Relaxed structures: Pt2Ni2SiGe3

In Pt2Ni2SiGe3, every Ni atom was replaced by Co or Ir. Each began in the structure of Pt2Ni2SiGe3, and the atoms and the lattice relaxed within its symmetry.

Pt2Ni2SiGe3 (Pm), relaxed in r2SCAN (VASP):
{"group": "Pm", "cell": {"a": 5.455, "b": 3.559, "c": 5.999, "beta": 90.16}, "sites": [["Ge", "1a", 0.1725, 0, 0.4107], ["Ge", "1b", 0.2908, 0.5, 0.9178], ["Ge", "1b", 0.8324, 0.5, 0.5894], ["Ni", "1a", 0.9992, 0, 0.8169], ["Ni", "1b", 0.9889, 0.5, 0.188], ["Pt", "1a", 0.5044, 0, 0.7026], ["Pt", "1b", 0.5089, 0.5, 0.2938], ["Si", "1a", 0.7029, 0, 0.0807]]}

Pt2Ni2SiGe3 (Pm), relaxed in revTPSS (VASP):
{"group": "Pm", "cell": {"a": 5.449, "b": 3.552, "c": 5.909, "beta": 90.26}, "sites": [["Ge", "1a", 0.168, 0, 0.4059], ["Ge", "1b", 0.2949, 0.5, 0.9162], ["Ge", "1b", 0.8373, 0.5, 0.5937], ["Ni", "1a", 0.0035, 0, 0.8221], ["Ni", "1b", 0.9835, 0.5, 0.1824], ["Pt", "1a", 0.5075, 0, 0.6973], ["Pt", "1b", 0.5057, 0.5, 0.2995], ["Si", "1a", 0.6994, 0, 0.0827]]}

Pt2Co2SiGe3 (Pm), relaxed in r2SCAN (VASP):
{"group": "Pm", "cell": {"a": 5.344, "b": 3.52, "c": 6.063, "beta": 90.55}, "sites": [["Co", "1a", 0.9995, 0, 0.808], ["Co", "1b", 0.9924, 0.5, 0.1964], ["Ge", "1a", 0.1675, 0, 0.4152], ["Ge", "1b", 0.282, 0.5, 0.9194], ["Ge", "1b", 0.8345, 0.5, 0.5852], ["Pt", "1a", 0.5039, 0, 0.7084], ["Pt", "1b", 0.5059, 0.5, 0.2877], ["Si", "1a", 0.7143, 0, 0.0797]]}

Pt2Co2SiGe3 (Pm), relaxed in revTPSS (VASP):
{"group": "Pm", "cell": {"a": 5.347, "b": 3.502, "c": 5.998, "beta": 90.6}, "sites": [["Co", "1a", 0.0027, 0, 0.8117], ["Co", "1b", 0.9882, 0.5, 0.1924], ["Ge", "1a", 0.1645, 0, 0.4121], ["Ge", "1b", 0.2856, 0.5, 0.9188], ["Ge", "1b", 0.838, 0.5, 0.5881], ["Pt", "1a", 0.5068, 0, 0.703], ["Pt", "1b", 0.5029, 0.5, 0.2934], ["Si", "1a", 0.7114, 0, 0.0806]]}

Pt2Ir2SiGe3 (Pm), relaxed in r2SCAN (VASP):
{"group": "Pm", "cell": {"a": 5.517, "b": 3.653, "c": 6.222, "beta": 90.48}, "sites": [["Ge", "1a", 0.1769, 0, 0.4201], ["Ge", "1b", 0.3003, 0.5, 0.9148], ["Ge", "1b", 0.8223, 0.5, 0.5818], ["Ir", "1a", 0.9952, 0, 0.8067], ["Ir", "1b", 0.9961, 0.5, 0.198], ["Pt", "1a", 0.5012, 0, 0.7081], ["Pt", "1b", 0.5039, 0.5, 0.2849], ["Si", "1a", 0.7042, 0, 0.0856]]}

Pt2Ir2SiGe3 (Pm), relaxed in PBEsol (VASP):
{"group": "Pm", "cell": {"a": 5.492, "b": 3.648, "c": 6.178, "beta": 90.46}, "sites": [["Ge", "1a", 0.1763, 0, 0.4185], ["Ge", "1b", 0.3026, 0.5, 0.9136], ["Ge", "1b", 0.8234, 0.5, 0.583], ["Ir", "1a", 0.9972, 0, 0.8081], ["Ir", "1b", 0.9938, 0.5, 0.196], ["Pt", "1a", 0.5035, 0, 0.7053], ["Pt", "1b", 0.5013, 0.5, 0.2885], ["Si", "1a", 0.702, 0, 0.0871]]}

Pt2Ir2SiGe3 (Pm), relaxed in revTPSS (VASP):
{"group": "Pm", "cell": {"a": 5.502, "b": 3.635, "c": 6.164, "beta": 90.43}, "sites": [["Ge", "1a", 0.1739, 0, 0.4188], ["Ge", "1b", 0.3051, 0.5, 0.9143], ["Ge", "1b", 0.8258, 0.5, 0.5828], ["Ir", "1a", 0.9992, 0, 0.8099], ["Ir", "1b", 0.9914, 0.5, 0.1941], ["Pt", "1a", 0.5056, 0, 0.7025], ["Pt", "1b", 0.4994, 0.5, 0.2914], ["Si", "1a", 0.6997, 0, 0.0863]]}

Pt2Ir2SiGe3 (Pm), held on the lattice of Pt2Ni2SiGe3, relaxed in r2SCAN (VASP):
{"group": "Pm", "cell": {"a": 5.455, "b": 3.559, "c": 5.999, "beta": 90.16}, "sites": [["Ge", "1a", 0.1729, 0, 0.4192], ["Ge", "1b", 0.3077, 0.5, 0.9151], ["Ge", "1b", 0.8271, 0.5, 0.5823], ["Ir", "1a", 0.001, 0, 0.8094], ["Ir", "1b", 0.9903, 0.5, 0.1941], ["Pt", "1a", 0.5071, 0, 0.7008], ["Pt", "1b", 0.4981, 0.5, 0.294], ["Si", "1a", 0.6959, 0, 0.0851]]}

Pt2Ir2SiGe3 (Pm), held on the lattice of Pt2Ni2SiGe3, relaxed in PBEsol (VASP):
{"group": "Pm", "cell": {"a": 5.439, "b": 3.557, "c": 5.94, "beta": 90.19}, "sites": [["Ge", "1a", 0.172, 0, 0.4174], ["Ge", "1b", 0.3097, 0.5, 0.9135], ["Ge", "1b", 0.8283, 0.5, 0.5841], ["Ir", "1a", 0.003, 0, 0.8111], ["Ir", "1b", 0.9881, 0.5, 0.1921], ["Pt", "1a", 0.5093, 0, 0.6981], ["Pt", "1b", 0.4959, 0.5, 0.2971], ["Si", "1a", 0.6937, 0, 0.0867]]}

Pt2Ir2SiGe3 (Pm), held on the lattice of Pt2Ni2SiGe3, relaxed in revTPSS (VASP):
{"group": "Pm", "cell": {"a": 5.449, "b": 3.552, "c": 5.909, "beta": 90.26}, "sites": [["Ge", "1a", 0.1702, 0, 0.4169], ["Ge", "1b", 0.3117, 0.5, 0.9134], ["Ge", "1b", 0.8302, 0.5, 0.5846], ["Ir", "1a", 0.0049, 0, 0.8127], ["Ir", "1b", 0.9856, 0.5, 0.1904], ["Pt", "1a", 0.5114, 0, 0.6962], ["Pt", "1b", 0.4941, 0.5, 0.2993], ["Si", "1a", 0.6918, 0, 0.0866]]}
